Trigonal In3GaTe6 from first principles

This crystal was modelled from In3GaS6 (R3; itself made from In2S3 by substitution) by replacing S by Te.

Method
Our DFT code relaxed the cell in r2SCAN, with our DFT code's soft PAW datasets, plane waves to 500 eV, Gaussian smearing of 0.1 eV. A copy was also relaxed with PBEsol (our DFT code).

Computing times, on virtual CPUs of a shared AMD EPYC server
Method | k-points | One run
r2SCAN (our DFT code) | 7×7×7 | 2.2 min on 2 CPUs
PBEsol (our DFT code) | 7×7×7 | 3 min on 1 CPU
r2SCAN+D3(BJ)-ATM (our DFT code) | 7×7×7 | 2.5 min on 1 CPU
HSE06 (our DFT code) | 7×7×7 | 1.8 min on 16 CPUs
One run is the wall time to compute the 10-atom cell from scratch, at fixed geometry with those k-points, plus any analysis of its bands, orbitals and charges, which differs between methods.

The density of states is a broadened average over interpolated bands, and can be 20% or more from the value at the Fermi level itself.

Structure
The crystal is trigonal (R3). Its primitive cell in extended XYZ format, in Å:
10
Lattice="3.6965 2.1342 6.6631 -3.6965 2.1342 6.6631 0 -4.2684 6.6631" pbc="T T T"
Te 1.07 2.386 8.366
Te -2.601 -0.266 8.366
Te 1.531 -2.12 8.366
Te -1.236 -2.365 11.648
Te -1.431 2.253 11.648
Te 2.666 0.112 11.648
Ga 0 0 16.996
In 0 0 12.852
In 0 0 7.095
In 0 0 2.962

Stability
At 0 K, r2SCAN finds no imaginary vibration at the zone centre.

Properties
Formation energy (eV/atom): r2SCAN gives −0.292, PBEsol gives −0.173
Volume per atom (Å³): r2SCAN gives 31.54, PBEsol gives 30.71
Density of states at E_F (states/eV per atom): r2SCAN gives 0.15, PBEsol gives 0.16
Highest phonon at Γ (cm⁻¹): r2SCAN gives 154, PBEsol gives 156

It has no band gap in r2SCAN, and the states at the Fermi level are mainly Te p. It has none in HSE06 either. GAM in the program VASP has no result, as its relaxation didn't settle in 14 steps. The machine-learned potential MACE-MPA-0 has no result, as it relaxes the crystal to another structure.